Magnetic moments of Ba2Sr2V2O9 (P63/m)

The starting structure is that of Ba4Ta2O9 (P63/m), with Ta replaced by V, and the Ba on one of its sites replaced by Sr.

Method
VASP relaxed the atoms and the lattice in PBE+U, with PBE PAW potentials (O, V_pv, Sr_sv, Ba_sv_GW), a 520 eV cutoff, Gaussian smearing of 0.05 eV, U = 3.25 eV on V d and 5×5×2 k-points along the computed cell's own vectors. r2SCAN was run once at that geometry, with no U, from the same starting spins. The spins are collinear and spin–orbit coupling is left out, so no moment has an orbital part. An atom's moment is the part within a sphere round it, so the atoms' moments needn't add up to the cell's.

Computing times, on virtual CPUs of a shared Intel Xeon server
Method | k-points | Work | Runs | Total CPU time
PBE+U (VASP) | 5×5×2 | 1 cell of 30 atoms, relaxed | 4 | 4.5 h
r2SCAN (VASP) | 5×5×2 | 1 cell of 30 atoms, fixed geometry | 1 | 2.2 h
A total includes any relaxation, mostly from another method's geometry, and further runs for band edges, spin states, other properties or references, whose cells and meshes can differ.

The PBE+U formation energy is against the pure elements, each relaxed by the same method but with no U on V. It includes the fitted corrections of Wang et al. (2021) that the Materials Project uses: −0.687 eV for each O and −1.700 eV for each V. In a test on known compounds, such values lay typically 0.05 eV per atom from measured enthalpies, and over 0.18 in one case of ten. It doesn't show whether the crystal is stable against other compounds.

Structure
The crystal is hexagonal, P63/m (No. 176), with a = 5.834 Å, c = 16.509 Å. These and the sites are of the conventional cell, and the computed one has 30 atoms.

Element | Site | Position | Spin moment in PBE+U (μB) | Spin moment in r2SCAN (μB)
O | 6h | 0.4760, 0.0392, 1/4 | 0.00 | 0.00
O | 12i | 0.3652, 0.2622, 0.1115 | 0.00 | 0.00
V | 4f | 2/3, 1/3, 0.1612 | 0.00 | 0.00
Sr | 4f | 1/3, 2/3, 0.1464 | 0.00 | 0.00
Ba | 2a | 0, 0, 1/4 | 0.00 | 0.00
Ba | 2b | 0, 0, 0 | 0.00 | 0.00

Results
Property | Method and value
Net spin moment of the 30-atom cell | PBE+U gives 0.00 μB, r2SCAN gives 0.00 μB
Formation energy | PBE+U gives −2.940 eV/atom
Volume | PBE+U gives 16.22 Å³ per atom

In PBE+U the state given has no atom with a moment of 0.1 μB or more, and a gap at the computed k-points. Its spins started with sizes of 3 μB on V. The crystal was first relaxed from a start with parallel spins, and two other patterns of signs were then tried at that geometry. Both ended with much the same moments as the first. An order that wasn't tried may lie lower. The relaxation kept the symmetry of the atoms and their starting spins. Any distortions of under 0.02 Å were then averaged out.